Zr2VWC2N2 (P3m1)

This crystal was derived from ZrNbCN (P3m1; itself made from NbN by substitution) by replacing Nb by V, then making a 1 + 1 superlattice of V and W (0001) planes.

We optimised the atoms and lattice with plane-wave PBEsol in Quantum ESPRESSO, keeping the symmetry. For comparison we relaxed it with the machine-learned potential PET-OMAD-S.

Computing times, on virtual CPUs of a shared server
Method | k-points | One run
PBEsol (Quantum ESPRESSO) | 15×15×4 | 3.2 min on 8 CPUs
r2SCAN (GPAW) | 15×15×4 | not given
PET-OMAD-S | n/a | under 1 s on 1 CPU
One run is the wall time to compute the 8-atom cell from scratch, at fixed geometry with those k-points, plus any analysis of its bands, orbitals and charges, which differs between methods.

The density of states is a broadened average over interpolated bands, and can be 20% or more from the value at the Fermi level itself. The formation energy's elemental references include diamond-cubic C.

The crystal is trigonal (P3m1). Its primitive cell in extended XYZ format, in Å:
8
Lattice="3.0155 0 0 -1.5077 2.6115 0 0 0 10.7853" pbc="T T T"
C 0 0 0.071
C 0 0 5.569
N 0 0 2.617
N 0 0 7.934
Zr 1.508 0.87 4.176
Zr 1.508 0.87 9.343
W 0 1.741 1.317
V 0 1.741 6.722

Property | PBEsol | PET-OMAD-S
Formation energy (eV/atom) | −0.917 | −0.951
Volume per atom (Å³) | 10.62 | 10.62
Bulk modulus (GPa) | n/a | 275
Density of states within 0.4 eV of E_F (states/eV per atom) | 0.36 | n/a

It has no band gap in PBEsol, and the states at the Fermi level are mainly Zr d and V d.

At 0 K, PET-OMAD-S finds no imaginary vibration in a supercell of 32 atoms.